Sr3CaAg8 (Cm)

This crystal was modelled from CaAg2 (Imma) by replacing 75% of the Ca by Sr in an ordered pattern.

How was it computed?
Structure relaxed by r2SCAN in a DFT program. Relaxed separately: the hybrid HSE06 and PBEsol.

Computing times, on virtual CPUs of a shared AMD EPYC server
Method | k-points | One run
r2SCAN | 6×6×6 | 4.1 min on 2 CPUs
PBEsol | 6×6×6 | 4 min on 1 CPU
r2SCAN (second run) | 6×6×6 | 2.4 min on 2 CPUs
HSE06 | 6×6×6 | 2.1 min on 16 CPUs
One run is the wall time to compute the 12-atom cell from scratch, at fixed geometry with those k-points, plus any analysis of its bands, orbitals and charges, which differs between methods.

HSE06 tends to make a metal's bands too wide and its moments too large, so a GGA is often nearer to measurement. The density of states is a broadened average over interpolated bands, and can be 20% or more from the value at the Fermi level itself. The k-mesh alone can make changes of about 3% in the density of states, so its trend here is hardly resolved.

Where are the atoms?
data_Sr3CaAg8
_symmetry_space_group_name_H-M 'Cm'
_symmetry_Int_Tables_number 8
_cell_length_a 9.504
_cell_length_b 7.623
_cell_length_c 9.484
_cell_angle_alpha 90
_cell_angle_beta 119.51
_cell_angle_gamma 90
loop_
_atom_site_label
_atom_site_fract_x
_atom_site_fract_y
_atom_site_fract_z
Sr1 0.2704 0 0.9748
Sr2 0.7753 0 0.4789
Sr3 0.7258 0 0.0214
Ca1 0.2312 0 0.5226
Ag1 0.0828 0.1917 0.172
Ag2 0.0798 0.304 0.6661
Ag3 0.4168 0.3018 0.8309
Ag4 0.4192 0.1946 0.3322

What does the calculation predict?
Property | r2SCAN | HSE06 | PBEsol
Formation energy (eV/atom) | −0.283 | −0.260 | −0.268
Volume per atom (Å³) | 24.92 | 25.86 | 23.99
Bulk modulus (GPa) | n/a | n/a | 52
Density of states within 0.4 eV of E_F (states/eV per atom) | 0.36 | 0.34 | 0.38
Shear modulus (GPa) | n/a | n/a | 20
Debye temperature from elasticity (K) | n/a | n/a | 198

It has no band gap in r2SCAN. It has none in HSE06 either.

What is known of its stability?
At 0 K, r2SCAN finds no imaginary vibration at the zone centre. Its r2SCAN energy of mixing from CaAg2 and SrAg2 in the Imma structure is +5 meV/atom.